Eu2SrCo6P6 (Immm)

The starting structure is that of SrNi2P2 (Immm), with the Sr on one of its sites replaced by Eu, and Ni replaced by Co.

Method
VASP relaxed the atoms and the lattice in PBE+U, with PBE PAW potentials (P, Co, Sr_sv, Eu), a 520 eV cutoff, Gaussian smearing of 0.1 eV, U = 6 eV on Eu f and 7×7×7 k-points along the computed cell's own vectors. The spins are collinear and spin–orbit coupling is left out, so no moment has an orbital part. An atom's moment is the part within a sphere round it, so the atoms' moments needn't add up to the cell's. In a test, a search of spin orders like the one below ended with antiparallel spins for three in four known antiferromagnets, and with parallel ones for seven in eight ferromagnets.

Computing times, on virtual CPUs of a shared Intel Xeon server
Method | k-points | Work | Runs | Total CPU time
PBE+U (VASP) | 7×7×7 | 1 cell of 15 atoms, relaxed | 8 | 43 h
A total includes any relaxation, mostly from another method's geometry, and further runs for band edges, spin states, other properties or references, whose cells and meshes can differ.

The PBE+U formation energy is against the pure elements, each relaxed by the same method, and has no fitted corrections. In a test on known compounds, such values lay typically 0.05 eV per atom from measured enthalpies, and over 0.18 in one case of ten. It doesn't show whether the crystal is stable against other compounds.

Structure
The crystal is orthorhombic (Immm). Its 15-atom cell in JSON:
{"lattice_angstrom": [[3.7718, 0.0, 0.0], [-1.8859, 5.7474, 5.6587], [1.8859, -5.7474, 5.6587]], "species": ["P", "P", "P", "P", "P", "P", "Co", "Co", "Co", "Co", "Co", "Co", "Sr", "Eu", "Eu"], "fractional": [[0.6502, 0.3173, 0.017], [0.3498, 0.6827, 0.983], [0.6502, 0.983, 0.6827], [0.3516, 0.3516, 0.6484], [0.3498, 0.017, 0.3173], [0.6484, 0.6484, 0.3516], [0.7496, 0.5833, 0.084], [0.7505, 0.2505, 0.7495], [0.2495, 0.7495, 0.2505], [0.2504, 0.084, 0.5833], [0.2504, 0.4167, 0.916], [0.7496, 0.916, 0.4167], [0.0, 0.0, 0.0], [0.0, 0.3332, 0.3332], [0.0, 0.6668, 0.6668]]}

Spin moments in μB, in the same order of atoms:
PBE+U: 0.00 0.00 0.00 −0.01 0.00 −0.01 0.39 0.40 0.40 0.39 0.39 0.39 0.01 6.72 6.72

Results
Net spin moment of the 15-atom cell: PBE+U gives 16.60 μB
Formation energy: PBE+U gives −0.863 eV/atom
Volume: PBE+U gives 16.36 Å³ per atom

In PBE+U the state given has parallel spins, and no gap or one of under 0.1 eV. Its spins started with sizes of 2.5 μB on Co and 7 μB on Eu. The crystal was first relaxed from a start with the spin of Eu opposed to those of the 3d metals, and two other patterns of signs were then tried at that geometry. The lower lay 3 meV per atom of Co or Eu below the first state, so it was relaxed in its turn and is the one given. The first had antiparallel spins that don't cancel, with a net moment of 11.95 μB for this cell. So small a difference leaves the true order open. The relaxation kept the symmetry of the atoms and their starting spins. Any distortions of under 0.02 Å were then averaged out.